ZrV3TiC5 (R3m)

This crystal was built from ZrTa3TiC5 (R3m; itself made from TaC by substitution) by replacing Ta by V.

The geometry is from PBEsol (VASP, 520 eV cutoff) under symmetry constraints. Values from the machine-learned potential PET-OMat-S follow a separate relaxation.

Computing times, on virtual CPUs of a shared server
Method | k-points | One run
PBEsol (VASP) | 12×12×12 | 2.8 min on 6 CPUs
r2SCAN (VASP) | 12×12×12 | 4.5 min on 8 CPUs
PET-OMat-S | n/a | under 1 s on 1 CPU
One run is the wall time to compute the 10-atom cell from scratch, at fixed geometry with those k-points, plus any analysis of its bands, orbitals and charges, which differs between methods.

The density of states is a broadened average over interpolated bands, and can be 20% or more from the value at the Fermi level itself. The formation energy's elemental references include diamond-cubic C.

The crystal is trigonal (R3m). Its primitive cell in POSCAR format:
ZrV3TiC5
1.0
3.0239 0 0
-1.512 -2.6188 0
0 1.7459 -12.2846
C Ti Zr V
5 1 1 3
Direct
0.703 0.4059 0.1089
0.0991 0.1982 0.2973
0.4951 0.9902 0.4854
0.8958 0.7916 0.6875
0.3071 0.6143 0.9214
0.1958 0.3916 0.5874
0.6013 0.2025 0.8038
0.005 0.01 0.0149
0.4009 0.8017 0.2026
0.797 0.5939 0.3909

Formation energy (eV/atom): PBEsol gives −0.617, PET-OMat-S gives −0.585
Volume per atom (Å³): PBEsol gives 9.73, PET-OMat-S gives 10.00
Bulk modulus (GPa): PET-OMat-S gives 262
Density of states at E_F (states/eV per atom): PBEsol gives 0.42

It has no band gap in PBEsol, and the states at the Fermi level are mainly V d.

At 0 K, PET-OMat-S finds no imaginary vibration in a supercell of 40 atoms.